Relaxed structures: WMoS4

Sheets with different numbers of (010) layers were taken from layered WMoS4, stacked as in the bulk. Indices refer to the conventional cell of the ordered crystal (Pmmn). On the hexagonal axes of the simpler crystal in which Mo and W aren't told apart, (010) is of the type {0001}. Each sheet stands free in vacuum, and its atoms and in-plane lattice relaxed.

WMoS4 (Pmmn), relaxed in PBE+D3(BJ) (GPAW):
{"group": "Pmmn", "origin": 2, "cell": {"a": 3.151, "b": 12.094, "c": 5.459}, "sites": [["Mo", "2a", 0.25, 0.25, 0.4177], ["S", "4e", 0.25, 0.1202, 0.0835], ["S", "4e", 0.25, 0.6201, 0.4166], ["W", "2b", 0.25, 0.75, 0.0843]]}

A sheet of WMoS4 (Pmmn), 1 layer, relaxed in PBE+D3(BJ) (GPAW):
6
Lattice="5.4669 0 0 0 3.1559 0 0 0 16.1394" pbc="T T F"
S 5.01 0 6.498
S 2.276 1.578 6.497
Mo 3.183 0 8.07
W 0.46 1.578 8.07
S 5.01 0 9.642
S 2.276 1.578 9.642

A sheet of WMoS4 (Pmmn), 2 layers, relaxed in PBE+D3(BJ) (GPAW):
12
Lattice="5.4627 0 0 0 3.1535 0 0 0 22.1886" pbc="T T F"
S 5.007 0 6.485
S 2.275 1.577 6.484
Mo 3.181 0 8.057
W 0.46 1.577 8.058
S 5.007 0 9.628
S 2.276 1.577 9.629
S 3.187 0 12.56
S 0.456 1.577 12.561
W 5.002 0 14.131
Mo 2.282 1.577 14.132
S 3.188 0 15.704
S 0.456 1.577 15.704

A sheet of WMoS4 (Pmmn), 3 layers, relaxed in PBE+D3(BJ) (GPAW):
18
Lattice="5.4612 0 0 0 3.1527 0 0 0 28.2377" pbc="T T F"
S 5.006 0 6.477
S 2.275 1.576 6.477
Mo 3.18 0 8.049
W 0.46 1.576 8.05
S 5.005 0 9.62
S 2.275 1.576 9.621
S 3.186 0 12.548
S 0.455 1.576 12.549
W 5.001 0 14.119
Mo 2.281 1.576 14.119
S 3.186 0 15.69
S 0.455 1.576 15.689
S 5.005 0 18.617
S 2.275 1.576 18.617
Mo 3.18 0 20.188
W 0.46 1.576 20.188
S 5.006 0 21.761
S 2.275 1.576 21.761
